Relaxed structures: Mn4C

In Mn4C, one C atom in 7 was replaced by Si or P. All runs used one cell of 35 atoms, in which the atoms and the lattice relaxed.

Si substituting for C in Mn4C (Pm-3m), 1 in 7, spin-polarized, relaxed in r2SCAN:
{"group": "R-3", "cell": {"a": 15.249, "c": 7.121}, "sites": [["C", "18f", 0.0554, 0.2499, 0.1445], ["Mn", "3a", 0, 0, 0], ["Mn", "9e", 0, 0.5, 0], ["Mn", "18f", 0.0248, 0.625, 0.3546], ["Mn", "18f", 0.027, 0.1323, 0.305], ["Mn", "18f", 0.0464, 0.2271, 0.6521], ["Mn", "18f", 0.0708, 0.8508, 0.9997], ["Si", "3b", 0, 0, 0.5]]}

Si substituting for C in Mn4C (Pm-3m), 1 in 7, spin-polarized, relaxed in PBEsol (doubtful):
{"group": "R-3", "cell": {"a": 14.123, "c": 6.573}, "sites": [["C", "18f", 0.0534, 0.247, 0.1506], ["Mn", "3a", 0, 0, 0], ["Mn", "9e", 0, 0.5, 0], ["Mn", "18f", 0.0258, 0.1307, 0.3103], ["Mn", "18f", 0.026, 0.6234, 0.3445], ["Mn", "18f", 0.047, 0.2347, 0.6632], ["Mn", "18f", 0.0707, 0.8536, 0.9982], ["Si", "3b", 0, 0, 0.5]]}

P substituting for C in Mn4C (Pm-3m), 1 in 7, spin-polarized, relaxed in r2SCAN:
{"group": "R-3", "cell": {"a": 15.196, "c": 7.061}, "sites": [["C", "18f", 0.0544, 0.2482, 0.148], ["Mn", "3a", 0, 0, 0], ["Mn", "9e", 0, 0.5, 0], ["Mn", "18f", 0.025, 0.6236, 0.351], ["Mn", "18f", 0.0267, 0.1311, 0.3118], ["Mn", "18f", 0.0471, 0.2315, 0.6566], ["Mn", "18f", 0.0697, 0.8549, 0.9983], ["P", "3b", 0, 0, 0.5]]}

P substituting for C in Mn4C (Pm-3m), 1 in 7, spin-polarized, relaxed in PBEsol (doubtful):
{"group": "R-3", "cell": {"a": 14.106, "c": 6.526}, "sites": [["C", "18f", 0.0522, 0.2452, 0.1536], ["Mn", "3a", 0, 0, 0], ["Mn", "9e", 0, 0.5, 0], ["Mn", "18f", 0.0259, 0.1293, 0.3164], ["Mn", "18f", 0.026, 0.6223, 0.3414], ["Mn", "18f", 0.0475, 0.2371, 0.665], ["Mn", "18f", 0.0705, 0.8545, 0.9991], ["P", "3b", 0, 0, 0.5]]}
